Relaxed structures: Bi2Sb2As2Se2Te7

In a sheet of Bi2Sb2As2Se2Te7, one Se atom in 4 (6-fold site) was replaced by P, Br or I. All runs used one cell of 30 atoms, in which the atoms and the in-plane lattice relaxed.

P substituting for Se (6-fold site) in a sheet of Bi2Sb2As2Se2Te7, 1 in 4, relaxed in PBE:
30
Lattice="11.1434 -0.0428 0 -1.6236 8.2653 0 0 0 20.3538" pbc="T T F"
Te 0.75 2.274 6.42
Te -0.03 6.388 6.353
Te 4.916 0.929 6.62
Te 4.111 5.07 6.63
Te 7.833 3.588 6.676
Te 7.004 7.769 6.695
Bi 2.382 0.449 8.2
As 5.588 3.181 8.156
As 4.819 7.283 8.242
Bi 1.561 4.573 8.257
Bi 8.799 5.865 8.373
Bi 9.695 1.741 8.59
Te 6.226 5.475 10.13
Te 7.021 1.34 10.172
Te 3.147 2.704 10.31
Se -0.799 4.163 10.295
Te 2.357 6.883 10.371
P -0.006 0.112 10.458
As 0.708 1.98 11.867
Sb 7.326 7.821 11.959
Sb 7.931 3.64 12.175
As 0 6.405 12.21
Sb 4.849 0.893 12.338
Sb 3.911 5.145 12.368
Te 2.095 0.422 13.699
Se 5.672 3.236 13.741
Se 4.765 7.362 13.728
Te 9.632 1.817 13.761
Te 1.376 4.754 13.845
Te 8.828 5.985 13.8

Br substituting for Se (6-fold site) in a sheet of Bi2Sb2As2Se2Te7, 1 in 4, relaxed in PBE:
30
Lattice="11.3381 -0.0058 0 -1.6239 8.3746 0 0 0 20.3538" pbc="T T F"
Te 0.828 2.345 6.424
Te 0.021 6.483 6.403
Te 7.885 3.679 6.647
Te 7.069 7.865 6.633
Te 5.028 0.975 6.679
Te 4.186 5.112 6.737
Bi 2.481 0.452 8.156
As 4.863 7.441 8.192
Bi 9.699 1.942 8.281
Bi 1.561 4.654 8.322
Bi 8.938 5.963 8.272
As 5.598 3.271 8.388
Te 6.372 5.566 10.149
Br 0.034 0.009 10.228
Te 7.191 1.368 10.154
Se 10.486 4.191 10.194
Te 3.312 2.79 10.311
Te 2.431 6.98 10.363
Sb 8.127 3.731 12.033
Sb 4.955 0.963 12.224
Sb 4.15 5.098 12.181
Sb 7.226 7.888 12.239
As 0.043 6.472 12.307
As 0.773 2.358 12.445
Se 5.82 3.289 13.609
Se 5.017 7.47 13.687
Te 2.241 0.403 13.758
Te 9.792 1.901 13.829
Te 1.403 4.643 13.799
Te 8.996 6.042 13.798

I substituting for Se (6-fold site) in a sheet of Bi2Sb2As2Se2Te7, 1 in 4, relaxed in PBE:
30
Lattice="11.3433 -0.0064 0 -1.6251 8.396 0 0 0 20.3538" pbc="T T F"
Te 0.833 2.364 6.407
Te 0.025 6.483 6.386
Te 5.099 0.998 6.635
Te 7.85 3.688 6.576
Te 7.064 7.879 6.612
Te 4.187 5.119 6.735
Bi 2.524 0.465 8.06
Bi 9.672 1.977 8.23
Bi 8.925 5.945 8.219
As 4.877 7.454 8.183
Bi 1.554 4.665 8.341
As 5.583 3.277 8.357
Te 7.203 1.361 10.16
Se 10.48 4.194 10.153
Te 6.375 5.588 10.152
I 0.072 0.022 10.304
Te 3.321 2.791 10.288
Te 2.422 6.995 10.371
Sb 8.122 3.733 12.039
Sb 4.962 0.972 12.233
Sb 4.124 5.124 12.154
Sb 7.185 7.899 12.268
As 0.064 6.467 12.391
As 0.787 2.393 12.517
Se 5.84 3.283 13.6
Se 4.953 7.48 13.705
Te 2.253 0.414 13.803
Te 8.992 6.041 13.819
Te 9.79 1.914 13.85
Te 1.447 4.661 13.891
